Crystal record: AgNaIn2Te4 (I-4)

This crystal was modelled from AgCuIn2Te4 (I-4) by replacing Cu by Na.

VASP relaxed the cell in r2SCAN, with PBE PAW potentials (Na_pv, Ag, In_d, Te), a 520 eV cutoff, Gaussian smearing of 0.02 eV. That geometry also served for the hybrid HSE06 (VASP). A copy was also relaxed with PBEsol (VASP) and the machine-learned potential PET-OMat-S+D3(BJ).

Computing times, on virtual CPUs of a shared Intel Xeon server
Method | k-points | One run
r2SCAN (VASP) | 6×6×6 | 5.8 min on 12 CPUs
PBEsol (VASP) | 6×6×6 | 3.4 min on 2 CPUs
r2SCAN0 (VASP) | 3×3×3 | 2.4 min on 16 CPUs
HSE06 (VASP) | 3×3×3 | 5.3 min on 16 CPUs
PET-OMat-S+D3(BJ) | n/a | under 1 s on 1 CPU
One run is the wall time to compute the 8-atom cell from scratch, at fixed geometry with those k-points, plus any analysis of its bands, orbitals and charges, which differs between methods. Semilocal runs correct the energies, forces and stresses of HSE06 (VASP) for a coarse k-mesh, and a single run's time leaves them out.

Spin-orbit coupling is left out of the properties listed below, though the crystal holds Te. The HSE06 k-mesh is coarse, which can put its gap about 0.1 eV off.

The crystal is tetragonal (I-4). Its primitive cell in extended XYZ format, in Å:
8
Lattice="-3.373 3.373 6.3489 3.373 -3.373 6.3489 3.373 3.373 -6.3489" pbc="T T T"
Na 3.373 0 3.174
Ag 0 0 0
In 0 0 6.349
In 0 3.373 3.174
Te 1.604 4.971 1.513
Te 1.598 1.769 4.836
Te 1.769 -1.598 7.862
Te 1.775 1.604 -1.513

Na has 4 Te at 3.01 Å; In has 4 Te at 2.81 to 2.82 Å; Ag has 4 Te at 2.83 Å.

Property | r2SCAN | HSE06 | PBEsol | PET-OMat-S+D3(BJ)
Band gap (eV) | 1.04 | 1.43 | 0.58 | n/a
Formation energy (eV/atom) | −0.550 | n/a | −0.354 | −0.347
Volume per atom (Å³) | 36.12 | n/a | 35.26 | 35.40
Bulk modulus (GPa) | n/a | n/a | n/a | 32

In r2SCAN the gap is direct; the valence edge is mainly Te p; the conduction edge is mainly In s, Te s and Te p. r2SCAN0 typically makes a semiconductor's gap 0.7 eV too wide. The hybrid r2SCAN0 in the program VASP disagrees on the band gap, giving 2.26 eV.

At 0 K, PET-OMat-S+D3(BJ) finds a vibration that is very soft or unstable.